SrIn2Bi2 (P63/mmc)

SrIn2Bi2 was modelled from SrIn2As2 (P63/mmc) by replacing As by Bi.

How was it computed?
Structure relaxed by PBEsol in the program VASP. Also run on that structure: r2SCAN (VASP). Relaxed separately: the machine-learned potential SevenNet-0 and PBE (GPAW).

Computing times, on virtual CPUs of a shared server
Method | k-points | One run
PBEsol (VASP) | 6×6×1 | not given
PBE (GPAW) | 6×6×1 | 2.9 min on 2 CPUs
r2SCAN (VASP) | 6×6×1 | not given
SevenNet-0 | n/a | under 1 s on 1 CPU
One run is the wall time to compute the 10-atom cell from scratch, at fixed geometry with those k-points, plus any analysis of its bands, orbitals and charges, which differs between methods.

Spin-orbit coupling is left out of the properties listed below, though the crystal holds Bi.

What does the calculation predict?
Property | Method and value
Band gap (eV) | PBEsol gives 0.00, r2SCAN gives 0.32, PBE gives 0.00
Formation energy (eV/atom) | PBEsol gives −0.337, SevenNet-0 gives −0.343
Volume per atom (Å³) | PBEsol gives 35.45, SevenNet-0 gives 37.33, PBE gives 37.47
Bulk modulus (GPa) | PBEsol gives 34, SevenNet-0 gives 29
Shear modulus (GPa) | PBEsol gives 16, SevenNet-0 gives 8
Debye temperature from elasticity (K) | PBEsol gives 154, SevenNet-0 gives 110
Highest TO phonon at Γ (cm⁻¹) | PBEsol gives 170, SevenNet-0 gives 135

It has no band gap in PBEsol.

What is known of its stability?
At 0 K, PBEsol finds no imaginary vibration at the zone centre.

Where are the atoms?
data_SrIn2Bi2
_symmetry_space_group_name_H-M 'P63/mmc'
_symmetry_Int_Tables_number 194
_cell_length_a 4.654
_cell_length_b 4.654
_cell_length_c 18.896
_cell_angle_alpha 90
_cell_angle_beta 90
_cell_angle_gamma 120
loop_
_atom_site_label
_atom_site_fract_x
_atom_site_fract_y
_atom_site_fract_z
Bi1 0.6667 0.3333 0.1104
Sr1 0 0 0
In1 0.3333 0.6667 0.1758